Sc2InAl3Cu3O12 (Cm)

Sc2InAl3Cu3O12 was derived from InGaZnO4 (R3m) by replacing Ga by Al, then replacing Zn by Mg, then replacing 66.7% of the In by Sc in an ordered pattern, then replacing Mg by Cu.

r2SCAN: meta-GGA DFT (VASP), gave the structure
PBEsol: plane-wave DFT (VASP), relaxed for itself
SevenNet-0: machine-learned potential, relaxed for itself

Computing times, on virtual CPUs of a shared Intel Xeon server
Method | k-points | One run
r2SCAN (VASP) | 7×7×4 | 17 min on 16 CPUs
PBEsol (VASP) | 7×7×4 | 4.7 min on 16 CPUs
LAK (VASP) | 7×7×4 | 30 min on 16 CPUs
SevenNet-0 | n/a | under 1 s on 1 CPU
One run is the wall time to compute the 21-atom cell from scratch, at fixed geometry with those k-points, plus any analysis of its bands, orbitals and charges, which differs between methods.

r2SCAN tends to overstate a metal's moments. r2SCAN often misses the gap of magnetic compounds like this one. The spins were started parallel, and another order may lie lower.

Method | Formation energy (eV/atom) | Spin moment per atom (μB) | Volume per atom (Å³) | Bulk modulus (GPa)
r2SCAN | −2.458 | 0.14 | 10.88 | n/a
PBEsol | −2.254 | 0.13 | 10.84 | n/a
SevenNet-0 | −2.207 | n/a | 11.21 | 161

It has no band gap in r2SCAN, and the states at the Fermi level are mainly Cu d and O p.

At 0 K, SevenNet-0 finds no imaginary vibration at the zone centre.

data_Sc2InAl3Cu3O12
_symmetry_space_group_name_H-M 'Cm'
_symmetry_Int_Tables_number 8
_cell_length_a 5.655
_cell_length_b 9.783
_cell_length_c 8.473
_cell_angle_alpha 90
_cell_angle_beta 102.81
_cell_angle_gamma 90
loop_
_atom_site_label
_atom_site_fract_x
_atom_site_fract_y
_atom_site_fract_z
O1 0.3017 0 0.901
O2 0.2907 0.3317 0.8804
O3 0.2208 0.1774 0.1408
O4 0.7011 0 0.1404
O5 0.1179 0 0.3472
O6 0.1258 0.3342 0.3782
O7 0.3545 0.1602 0.5872
O8 0.8802 0 0.5867
Cu1 0.2222 0 0.6644
Cu2 0.2124 0.3351 0.6397
Al1 0.2856 0.1651 0.3618
Al2 0.7927 0 0.3613
In1 0.0029 0 0.0183
Sc1 0.001 0.3322 0.0023